Computed properties of Hf6In2N (Fm-3m)

The starting structure is a calculated one from the Alexandria database (agm005810128).

Method
We optimised the atoms and lattice with plane-wave r2SCAN in VASP, keeping the symmetry. We then ran the hybrid HSE06 (VASP) on the result. For comparison we relaxed it with PBEsol (VASP).

Computing times, on virtual CPUs of a shared Intel Xeon server
Method | k-points | One run
r2SCAN (VASP) | 6×6×6 | 2.8 min on 2 CPUs
PBEsol (VASP) | 6×6×6 | 2.9 min on 1 CPU
rMS-RPBEl (VASP) | 6×6×6 | 2.2 min on 2 CPUs
SCAN (VASP) | 6×6×6 | 5 min on 8 CPUs
HSE06 (VASP) | 6×6×6 | 21 min on 16 CPUs
One run is the wall time to compute the 9-atom cell from scratch, at fixed geometry with those k-points, plus any analysis of its bands, orbitals and charges, which differs between methods. HSE06 (VASP) takes its exact exchange from every second k-point along each axis.

HSE06 tends to make a metal's bands too wide and its moments too large, so a GGA is often nearer to measurement. The density of states is a broadened average over interpolated bands, and can be 20% or more from the value at the Fermi level itself.

Structure
The crystal is cubic (Fm-3m). Its primitive cell in POSCAR format:
Hf6In2N
1.0
0 4.4343 4.4343
4.4343 0 4.4343
4.4343 4.4343 0
N In Hf
1 2 6
Direct
0 0 0
0.25 0.25 0.25
0.75 0.75 0.75
0.7449 0.2551 0.2551
0.2551 0.7449 0.7449
0.2551 0.7449 0.2551
0.7449 0.2551 0.7449
0.2551 0.2551 0.7449
0.7449 0.7449 0.2551

Properties
Formation energy (eV/atom): r2SCAN gives −0.565, PBEsol gives −0.568
Volume per atom (Å³): r2SCAN gives 19.38, PBEsol gives 18.96
Bulk modulus (GPa): r2SCAN gives 137, PBEsol gives 138
Density of states within 0.4 eV of E_F (states/eV per atom): r2SCAN gives 0.75, HSE06 gives 0.60, PBEsol gives 0.80
Shear modulus (GPa): r2SCAN gives 45, PBEsol gives 47
Debye temperature from elasticity (K): r2SCAN gives 237, PBEsol gives 241

It has no band gap in r2SCAN, and the states at the Fermi level are mainly Hf d. It has none in HSE06 either.

Stability
At 0 K, PBEsol finds no imaginary vibration at the zone centre.